Relaxed structures: CaIrO3

In CaIrO3, a fraction x of the Ir atoms was replaced by Ru. Every composition used one cell of 10 atoms with 2 of these sites, and the atoms and the lattice relaxed.

CaIrO3 (Cmcm), spin-polarized, relaxed in r2SCAN (VASP):
{"group": "Cmcm", "cell": {"a": 3.184, "b": 9.805, "c": 7.328}, "sites": [["Ca", "4c", 0, 0.2483, 0.75], ["Ir", "4a", 0, 0, 0], ["O", "4c", 0, 0.0799, 0.25], ["O", "8f", 0, 0.3747, 0.0514]]}

Ca2RuIrO6 (C2/m), spin-polarized, relaxed in PBEsol (GPAW) (doubtful):
{"group": "C2/m", "cell": {"a": 9.651, "b": 3.155, "c": 7.241, "beta": 90.19}, "sites": [["Ca", "4i", 0.2487, 0, 0.7537], ["Ir", "2c", 0, 0, 0.5], ["O", "4i", 0.0719, 0, 0.2486], ["O", "4i", 0.1251, 0.5, 0.9475], ["O", "4i", 0.1272, 0.5, 0.5483], ["Ru", "2a", 0, 0, 0]]}

Ca2RuIrO6 (C2/m), spin-polarized, relaxed in optB88-vdW (SIESTA) (doubtful):
{"group": "C2/m", "cell": {"a": 9.806, "b": 3.181, "c": 7.337, "beta": 90.01}, "sites": [["Ca", "4i", 0.2496, 0.5, 0.2469], ["Ir", "2c", 0, 0, 0.5], ["O", "4i", 0.0749, 0, 0.2488], ["O", "4i", 0.127, 0.5, 0.9466], ["O", "4i", 0.1277, 0.5, 0.55], ["Ru", "2a", 0, 0, 0]]}

CaRuO3 (Cmcm), relaxed in optB88-vdW (SIESTA):
{"group": "Cmcm", "cell": {"a": 3.168, "b": 9.763, "c": 7.326}, "sites": [["Ca", "4c", 0, 0.2507, 0.75], ["O", "4c", 0, 0.0728, 0.25], ["O", "8f", 0, 0.3736, 0.0539], ["Ru", "4a", 0, 0, 0]]}
